Relaxed structures: Al2AsSb

A uniaxial stress strained Al2AsSb along [100]. Positive strain is tensile. The atoms and the rest of the lattice relaxed, so that the only stress is the imposed one.

Al2AsSb (C222), relaxed in PBE (CP2K):
{"group": "C222", "cell": {"a": 5.994, "b": 17.926, "c": 5.989}, "sites": [["Al", "4k", 0.25, 0.25, 0.2799], ["Al", "8l", 0.2298, 0.4166, 0.7559], ["As", "2b", 0, 0.5, 0], ["As", "4h", 0, 0.3354, 0.5], ["Sb", "2d", 0, 0, 0.5], ["Sb", "4g", 0, 0.169, 0]]}

Al2AsSb (C222), -1.5% uniaxial strain along [100], relaxed in PBEsol (VASP):
{"group": "C222", "cell": {"a": 5.841, "b": 17.808, "c": 5.954}, "sites": [["Al", "4k", 0.25, 0.25, 0.2823], ["Al", "8l", 0.2288, 0.4165, 0.7565], ["As", "2b", 0, 0.5, 0], ["As", "4h", 0, 0.3358, 0.5], ["Sb", "2d", 0, 0, 0.5], ["Sb", "4g", 0, 0.1696, 0]]}

Al2AsSb (C222), -1.5% uniaxial strain along [100], relaxed in PBE (CP2K):
{"group": "C222", "cell": {"a": 5.904, "b": 18.013, "c": 6.018}, "sites": [["Al", "4k", 0.25, 0.25, 0.2801], ["Al", "8l", 0.2297, 0.4166, 0.756], ["As", "2b", 0, 0.5, 0], ["As", "4h", 0, 0.3354, 0.5], ["Sb", "2d", 0, 0, 0.5], ["Sb", "4g", 0, 0.1691, 0]]}

Al2AsSb (C222), -3% uniaxial strain along [100], relaxed in PBEsol (VASP):
{"group": "C222", "cell": {"a": 5.752, "b": 17.904, "c": 5.985}, "sites": [["Al", "4k", 0.25, 0.25, 0.2825], ["Al", "8l", 0.2287, 0.4165, 0.7566], ["As", "2b", 0, 0.5, 0], ["As", "4h", 0, 0.3358, 0.5], ["Sb", "2d", 0, 0, 0.5], ["Sb", "4g", 0, 0.1697, 0]]}

Al2AsSb (C222), -3% uniaxial strain along [100], relaxed in PBE (CP2K):
{"group": "C222", "cell": {"a": 5.814, "b": 18.104, "c": 6.047}, "sites": [["Al", "4k", 0.25, 0.25, 0.7804], ["Al", "8l", 0.2296, 0.4166, 0.2561], ["As", "2c", 0, 0.5, 0.5], ["As", "4g", 0, 0.3355, 0], ["Sb", "2a", 0, 0, 0], ["Sb", "4h", 0, 0.1692, 0.5]]}

Al2AsSb (C222), -4.5% uniaxial strain along [100], relaxed in PBEsol (VASP):
{"group": "C222", "cell": {"a": 5.663, "b": 18.004, "c": 6.017}, "sites": [["Al", "4k", 0.25, 0.25, 0.2827], ["Al", "8l", 0.2285, 0.4165, 0.7568], ["As", "2b", 0, 0.5, 0], ["As", "4h", 0, 0.3359, 0.5], ["Sb", "2d", 0, 0, 0.5], ["Sb", "4g", 0, 0.1697, 0]]}

Al2AsSb (C222), -4.5% uniaxial strain along [100], relaxed in PBE (CP2K):
{"group": "C222", "cell": {"a": 5.724, "b": 18.198, "c": 6.078}, "sites": [["Al", "4k", 0.25, 0.25, 0.7806], ["Al", "8l", 0.2294, 0.4166, 0.2563], ["As", "2c", 0, 0.5, 0.5], ["As", "4g", 0, 0.3356, 0], ["Sb", "2a", 0, 0, 0], ["Sb", "4h", 0, 0.1693, 0.5]]}

Al2AsSb (C222), -4.5% uniaxial strain along [100], other dimensions held, relaxed in PBEsol (VASP):
{"group": "C222", "cell": {"a": 5.663, "b": 17.717, "c": 5.925}, "sites": [["Al", "4k", 0.25, 0.25, 0.2842], ["Al", "8l", 0.2286, 0.4165, 0.7572], ["As", "2b", 0, 0.5, 0], ["As", "4h", 0, 0.3362, 0.5], ["Sb", "2d", 0, 0, 0.5], ["Sb", "4g", 0, 0.1701, 0]]}

Al2AsSb (C222), -4.5% uniaxial strain along [100], other dimensions held, relaxed in PBE (CP2K):
{"group": "C222", "cell": {"a": 5.724, "b": 17.927, "c": 5.989}, "sites": [["Al", "4k", 0.25, 0.25, 0.2817], ["Al", "8l", 0.2294, 0.4166, 0.7566], ["As", "2b", 0, 0.5, 0], ["As", "4h", 0, 0.3358, 0.5], ["Sb", "2d", 0, 0, 0.5], ["Sb", "4g", 0, 0.1695, 0]]}
